Relaxed structures: LuAgO2

Shear strain was applied to LuAgO2 between [0001] and [1-100]. The strain is the decrease of the right angle between them, in hundredths of a radian. Indices refer to the conventional cell of the ordered crystal (P63/mmc). Only the atoms relaxed in the strained cells.

LuAgO2 (P63/mmc), relaxed in HSE06 (VASP):
{"group": "P6_3/mmc", "cell": {"a": 3.435, "c": 12.453}, "sites": [["Ag", "2c", "1/3", "2/3", 0.25], ["Lu", "2a", 0, 0, 0], ["O", "4f", "1/3", "2/3", 0.0841]]}

LuAgO2 (P63/mmc), +1.12% shear strain between [0001] and [1-100], relaxed in HSE06 (VASP):
{"group": "C2/m", "cell": {"a": 5.951, "b": 3.436, "c": 12.453, "beta": 90.64}, "sites": [["Ag", "4i", 0.1666, 0.5, 0.25], ["Lu", "2a", 0, 0, 0], ["Lu", "2c", 0, 0, 0.5], ["O", "4i", 0.1647, 0.5, 0.4159], ["O", "4i", 0.1686, 0.5, 0.0841]]}

LuAgO2 (P63/mmc), +1.12% shear strain between [0001] and [1-100], relaxed in PBEsol (VASP):
{"group": "C2/m", "cell": {"a": 5.885, "b": 3.398, "c": 12.329, "beta": 90.64}, "sites": [["Ag", "4i", 0.1666, 0.5, 0.25], ["Lu", "2a", 0, 0, 0], ["Lu", "2c", 0, 0, 0.5], ["O", "4i", 0.1647, 0.5, 0.4155], ["O", "4i", 0.1687, 0.5, 0.0845]]}

LuAgO2 (P63/mmc), +1.12% shear strain between [0001] and [1-100], relaxed in r2SCAN (VASP):
{"group": "C2/m", "cell": {"a": 5.909, "b": 3.411, "c": 12.467, "beta": 90.64}, "sites": [["Ag", "4i", 0.1667, 0.5, 0.25], ["Lu", "2a", 0, 0, 0], ["Lu", "2c", 0, 0, 0.5], ["O", "4i", 0.1646, 0.5, 0.4157], ["O", "4i", 0.1687, 0.5, 0.0843]]}

LuAgO2 (P63/mmc), +2.25% shear strain between [0001] and [1-100], relaxed in HSE06 (VASP):
{"group": "C2/m", "cell": {"a": 5.951, "b": 3.436, "c": 12.453, "beta": 91.29}, "sites": [["Ag", "4i", 0.1666, 0.5, 0.25], ["Lu", "2a", 0, 0, 0], ["Lu", "2c", 0, 0, 0.5], ["O", "4i", 0.1627, 0.5, 0.4159], ["O", "4i", 0.1706, 0.5, 0.0841]]}

LuAgO2 (P63/mmc), +2.25% shear strain between [0001] and [1-100], relaxed in PBEsol (VASP):
{"group": "C2/m", "cell": {"a": 5.885, "b": 3.398, "c": 12.329, "beta": 91.29}, "sites": [["Ag", "4i", 0.1666, 0.5, 0.25], ["Lu", "2a", 0, 0, 0], ["Lu", "2c", 0, 0, 0.5], ["O", "4i", 0.1626, 0.5, 0.4155], ["O", "4i", 0.1707, 0.5, 0.0845]]}

LuAgO2 (P63/mmc), +2.25% shear strain between [0001] and [1-100], relaxed in r2SCAN (VASP):
{"group": "C2/m", "cell": {"a": 5.909, "b": 3.411, "c": 12.468, "beta": 91.29}, "sites": [["Ag", "4i", 0.1667, 0.5, 0.25], ["Lu", "2a", 0, 0, 0], ["Lu", "2c", 0, 0, 0.5], ["O", "4i", 0.1626, 0.5, 0.4156], ["O", "4i", 0.1707, 0.5, 0.0844]]}

LuAgO2 (P63/mmc), +3.38% shear strain between [0001] and [1-100], relaxed in HSE06 (VASP):
{"group": "C2/m", "cell": {"a": 5.951, "b": 3.436, "c": 12.454, "beta": 91.94}, "sites": [["Ag", "4i", 0.1665, 0.5, 0.25], ["Lu", "2a", 0, 0, 0], ["Lu", "2c", 0, 0, 0.5], ["O", "4i", 0.1608, 0.5, 0.4158], ["O", "4i", 0.1725, 0.5, 0.0842]]}

LuAgO2 (P63/mmc), +3.38% shear strain between [0001] and [1-100], relaxed in PBEsol (VASP):
{"group": "C2/m", "cell": {"a": 5.886, "b": 3.398, "c": 12.33, "beta": 91.94}, "sites": [["Ag", "4i", 0.1666, 0.5, 0.25], ["Lu", "2a", 0, 0, 0], ["Lu", "2c", 0, 0, 0.5], ["O", "4i", 0.1606, 0.5, 0.4155], ["O", "4i", 0.1727, 0.5, 0.0845]]}

LuAgO2 (P63/mmc), +3.38% shear strain between [0001] and [1-100], relaxed in r2SCAN (VASP):
{"group": "C2/m", "cell": {"a": 5.91, "b": 3.411, "c": 12.469, "beta": 91.94}, "sites": [["Ag", "4i", 0.1666, 0.5, 0.25], ["Lu", "2a", 0, 0, 0], ["Lu", "2c", 0, 0, 0.5], ["O", "4i", 0.1606, 0.5, 0.4156], ["O", "4i", 0.1728, 0.5, 0.0844]]}
